Relaxed structures: Ca2Pd6Sb

Films of Ca2Pd6Sb with (100) faces were cut to different thicknesses. Each has the bulk's composition, and bare surfaces. Indices refer to the conventional cell of the ordered crystal (C2/m). The in-plane lattice was held at the bulk's, and all atoms relaxed.

Ca2Pd6Sb (C2/m), relaxed in r2SCAN+rVV10:
{"group": "C2/m", "cell": {"a": 9.831, "b": 5.658, "c": 6.274, "beta": 104.34}, "sites": [["Ca", "4i", 0.1418, 0.5, 0.8372], ["Pd", "4i", 0.12, 0, 0.6815], ["Pd", "8j", 0.1385, 0.2611, 0.3215], ["Sb", "2a", 0, 0, 0]]}

The (100) surface of Ca2Pd6Sb (C2/m), 4.7 Å film, relaxed in r2SCAN:
9
Lattice="5.6845 0 0 0 6.3016 0 0 0 15.6898" pbc="T T F"
Ca 0 0.285 6.539
Pd 1.341 3.399 6.569
Pd 4.343 3.399 6.569
Pd 2.842 1.121 6.788
Sb 2.842 5.078 7.845
Pd 2.842 2.734 8.902
Pd 1.341 0.456 9.12
Pd 4.343 0.456 9.12
Ca 0 3.57 9.151

The (100) surface of Ca2Pd6Sb (C2/m), 4.7 Å film, relaxed in PBEsol:
9
Lattice="5.6469 0 0 0 6.2534 0 0 0 15.6898" pbc="T T F"
Ca 0 0.274 6.514
Pd 1.325 3.345 6.617
Pd 4.322 3.345 6.617
Pd 2.823 1.11 6.787
Sb 2.823 5.039 7.845
Pd 2.823 2.715 8.903
Pd 1.325 0.48 9.073
Pd 4.322 0.48 9.073
Ca 0 3.551 9.176

The (100) surface of Ca2Pd6Sb (C2/m), 14.2 Å film, relaxed in r2SCAN:
27
Lattice="5.6845 0 0 0 6.3016 0 0 0 25.1709" pbc="T T F"
Ca 0 0.329 6.457
Pd 1.331 3.419 6.518
Pd 4.354 3.419 6.518
Pd 2.842 1.217 6.839
Sb 2.842 5.126 7.7
Pd 2.842 2.867 9.011
Pd 1.361 0.479 9.129
Pd 4.323 0.479 9.129
Ca 0 3.715 9.129
Ca 2.842 5.225 11.21
Pd 1.484 2.17 11.279
Pd 4.201 2.17 11.279
Pd 0 6.153 11.434
Sb 0 3.855 12.585
Pd 0 1.556 13.736
Pd 1.484 5.54 13.892
Pd 4.201 5.54 13.892
Ca 2.842 2.485 13.961
Pd 1.361 0.929 16.042
Pd 4.323 0.929 16.042
Ca 0 3.995 16.042
Pd 2.842 4.843 16.16
Sb 2.842 2.584 17.471
Pd 2.842 0.191 18.332
Ca 0 1.078 18.714
Pd 1.331 4.291 18.653
Pd 4.354 4.291 18.653

The (100) surface of Ca2Pd6Sb (C2/m), 14.2 Å film, relaxed in PBEsol:
27
Lattice="5.6469 0 0 0 6.2534 0 0 0 25.1709" pbc="T T F"
Ca 0 0.325 6.504
Pd 1.32 3.364 6.599
Pd 4.327 3.364 6.599
Pd 2.823 1.192 6.889
Sb 2.823 5.074 7.754
Pd 2.823 2.829 9.049
Pd 1.349 0.482 9.153
Pd 4.298 0.482 9.153
Ca 0 3.683 9.178
Ca 2.823 5.19 11.221
Pd 1.476 2.139 11.299
Pd 4.171 2.139 11.299
Pd 0 6.109 11.442
Sb 0 3.825 12.585
Pd 0 1.542 13.729
Ca 2.823 2.461 13.949
Pd 1.476 5.511 13.872
Pd 4.171 5.511 13.872
Pd 1.349 0.915 16.017
Pd 4.298 0.915 16.017
Ca 0 3.967 15.993
Pd 2.823 4.822 16.122
Sb 2.823 2.576 17.417
Pd 2.823 0.205 18.282
Pd 1.32 4.287 18.572
Pd 4.327 4.287 18.572
Ca 0 1.072 18.667

The (100) surface of Ca2Pd6Sb (C2/m), 19.0 Å film, relaxed in r2SCAN:
36
Lattice="5.6845 0 0 0 6.3016 0 0 0 29.9114" pbc="T T F"
Ca 0 0.326 6.437
Pd 1.331 3.416 6.494
Pd 4.353 3.416 6.494
Pd 2.842 1.218 6.817
Sb 2.842 5.126 7.673
Pd 2.842 2.87 8.988
Pd 1.362 0.477 9.107
Pd 4.322 0.477 9.107
Ca 0 3.717 9.104
Ca 2.842 5.234 11.189
Pd 1.48 2.175 11.251
Pd 4.204 2.175 11.251
Pd 0 6.156 11.416
Sb 0 3.859 12.567
Pd 0 1.557 13.715
Ca 2.842 2.484 13.919
Pd 1.483 5.543 13.888
Pd 4.201 5.543 13.888
Pd 1.359 0.943 16.023
Pd 4.326 0.943 16.023
Ca 0 4.002 15.993
Pd 2.842 4.929 16.197
Sb 2.842 2.627 17.345
Pd 2.842 0.33 18.495
Ca 0 1.252 18.723
Pd 1.362 4.311 18.661
Pd 4.323 4.311 18.661
Ca 2.842 2.769 20.807
Pd 1.48 6.009 20.804
Pd 4.204 6.009 20.804
Pd 0 3.616 20.923
Sb 0 1.36 22.238
Pd 0 5.268 23.094
Pd 1.511 3.07 23.418
Pd 4.174 3.07 23.418
Ca 2.842 6.16 23.475

The (100) surface of Ca2Pd6Sb (C2/m), 19.0 Å film, relaxed in PBEsol:
36
Lattice="5.6469 0 0 0 6.2534 0 0 0 29.9114" pbc="T T F"
Ca 0 0.339 6.506
Pd 1.32 3.377 6.596
Pd 4.327 3.377 6.596
Pd 2.823 1.206 6.886
Sb 2.823 5.09 7.749
Pd 2.823 2.845 9.045
Pd 1.349 0.493 9.155
Pd 4.298 0.493 9.155
Ca 0 3.701 9.176
Ca 2.823 5.209 11.224
Pd 1.473 2.155 11.292
Pd 4.173 2.155 11.292
Pd 0 6.119 11.448
Sb 0 3.836 12.592
Pd 0 1.546 13.729
Ca 2.823 2.463 13.933
Pd 1.477 5.514 13.893
Pd 4.17 5.514 13.893
Pd 1.346 0.922 16.019
Pd 4.301 0.922 16.019
Ca 0 3.973 15.979
Pd 2.823 4.891 16.182
Sb 2.823 2.601 17.32
Pd 2.823 0.317 18.464
Pd 1.35 4.281 18.619
Pd 4.297 4.281 18.619
Ca 0 1.227 18.688
Ca 2.823 2.736 20.735
Pd 1.474 5.943 20.756
Pd 4.172 5.943 20.756
Pd 0 3.592 20.866
Sb 0 1.346 22.162
Pd 0 5.23 23.025
Pd 1.503 3.059 23.315
Pd 4.144 3.059 23.315
Ca 2.823 6.098 23.406

The (100) surface of Ca2Pd6Sb (C2/m), 19.0 Å film, relaxed in r2SCAN+rVV10:
36
Lattice="5.6584 0 0 0 6.273 0 0 0 29.9114" pbc="T T F"
Ca 0 0.31 6.455
Pd 1.324 3.399 6.538
Pd 4.334 3.399 6.538
Pd 2.829 1.212 6.848
Sb 2.829 5.105 7.713
Pd 2.829 2.857 9.021
Pd 1.353 0.484 9.131
Pd 4.305 0.484 9.131
Ca 0 3.706 9.141
Ca 2.829 5.213 11.206
Pd 1.476 2.16 11.275
Pd 4.183 2.16 11.275
Pd 0 6.129 11.43
Sb 0 3.843 12.58
Pd 0 1.552 13.725
Ca 2.829 2.476 13.928
Pd 1.479 5.526 13.888
Pd 4.18 5.526 13.888
Pd 1.35 0.931 16.023
Pd 4.308 0.931 16.023
Ca 0 3.981 15.984
Pd 2.829 4.905 16.187
Sb 2.829 2.613 17.332
Pd 2.829 0.327 18.481
Pd 1.354 4.297 18.636
Pd 4.305 4.297 18.636
Ca 0 1.244 18.706
Ca 2.829 2.75 20.771
Pd 1.476 5.973 20.78
Pd 4.183 5.973 20.78
Pd 0 3.6 20.891
Sb 0 1.352 22.198
Pd 0 5.245 23.064
Pd 1.505 3.058 23.373
Pd 4.153 3.058 23.373
Ca 2.829 6.146 23.456
